Relaxed structures: MgZnGe2Sb4

One point defect at a time was put into MgZnGe2Sb4: Sb-on-Zn antisite; Ge vacancy (site 2 of 2). The perfect cell has 32 atoms. Its lattice was held, and the atoms relaxed.

A neutral Sb-on-Zn antisite in MgZnGe2Sb4 (I-4), 32-atom cell, relaxed in PBEsol (VASP):
{"group": "I-4", "cell": {"a": 8.821, "c": 24.408}, "sites": [["Ge", "4e", 0, 0, 0.2493], ["Ge", "4f", 0, 0.5, 0.0065], ["Ge", "8g", 0.2441, 0.2504, 0.8729], ["Mg", "8g", 0.2406, 0.2571, 0.1266], ["Sb", "2b", 0, 0, 0.5], ["Sb", "8g", 0.0011, 0.2531, 0.8098], ["Sb", "8g", 0.0035, 0.7236, 0.5645], ["Sb", "8g", 0.013, 0.7581, 0.0615], ["Sb", "8g", 0.0132, 0.2509, 0.3094], ["Zn", "2a", 0, 0, 0], ["Zn", "2c", 0, 0.5, 0.25], ["Zn", "2d", 0, 0.5, 0.75]]}

A neutral Ge vacancy (site 2 of 2) in MgZnGe2Sb4 (I-4), 32-atom cell, spin-polarized, relaxed in PBEsol (VASP):
{"group": "I-4", "cell": {"a": 8.821, "c": 24.408}, "sites": [["Ge", "2b", 0, 0, 0.5], ["Ge", "2c", 0, 0.5, 0.25], ["Ge", "2d", 0, 0.5, 0.75], ["Ge", "8g", 0.2373, 0.7594, 0.1221], ["Mg", "4e", 0, 0, 0.2546], ["Mg", "4f", 0, 0.5, 0.0062], ["Sb", "8g", 0.0012, 0.7366, 0.3194], ["Sb", "8g", 0.0017, 0.7548, 0.5633], ["Sb", "8g", 0.003, 0.1731, 0.0572], ["Sb", "8g", 0.0046, 0.7428, 0.8135], ["Zn", "8g", 0.2401, 0.2449, 0.1207]]}
